RuMo2SiN2 (P4mm)

RuMo2SiN2 was modelled from CrMo2SiN2 (P4mm; itself made from NbCrN by substitution) by replacing Cr by Ti, then replacing Ti by Ru.

Method
Structure relaxed by r2SCAN in the program VASP. Also run on that structure: RPA@r2SCAN (VASP). Relaxed separately: PBEsol (Quantum ESPRESSO).

Computing times, on virtual CPUs of a shared Intel Xeon server
Method | k-points | One run
r2SCAN (VASP) | 13×13×4 | not given
r2SCAN (GPAW) | 13×13×4 | 2 min on 8 CPUs
PBEsol (Quantum ESPRESSO) | 13×13×4 | not given
r2SCAN+rVV10 (VASP) | 13×13×4 | not given
TM (VASP) | 13×13×4 | not given
RPA@r2SCAN (VASP) | n/a | not given
One run is the wall time to compute the 6-atom cell from scratch, at fixed geometry with those k-points, plus any analysis of its bands, orbitals and charges, which differs between methods. The RPA's time for a cell covers about twenty starts of its program, on the primitive cell and several k-meshes, which count as one run.

The RPA's numerical error is about 5 meV per atom in a crystal with a clear gap and 15 in one without, or at times three times that, so it doesn't resolve smaller differences. The density of states is a broadened average over interpolated bands, and can be 20% or more from the value at the Fermi level itself.

Structure
{"space_group": "P4mm (No. 99)", "abc_angstrom": [2.894, 2.894, 8.188], "angles": [90, 90, 90], "sites": [["N", "1a", 0, 0, 0.1557], ["N", "1b", 0.5, 0.5, 0.9071], ["Si", "1b", 0.5, 0.5, 0.5756], ["Ru", "1a", 0, 0, 0.4122], ["Mo", "1b", 0.5, 0.5, 0.1608], ["Mo", "1a", 0, 0, 0.7886]]}

Stability
At 0 K, the machine-learned potential PET-OMat-S finds it unstable, with imaginary vibration in a supercell of 24 atoms (down to 117i cm⁻¹).

Properties
Method | Formation energy (eV/atom) | Volume per atom (Å³) | Density of states at E_F (states/eV per atom)
r2SCAN | −0.263 | 11.43 | 0.77
PBEsol | −0.344 | 11.20 | 0.77
RPA@r2SCAN | −0.140 | n/a | n/a

It has no band gap in r2SCAN, and the states at the Fermi level are mainly Mo d and Ru d. The hybrid HSE06 in the program VASP has no result, as it failed a test of convergence.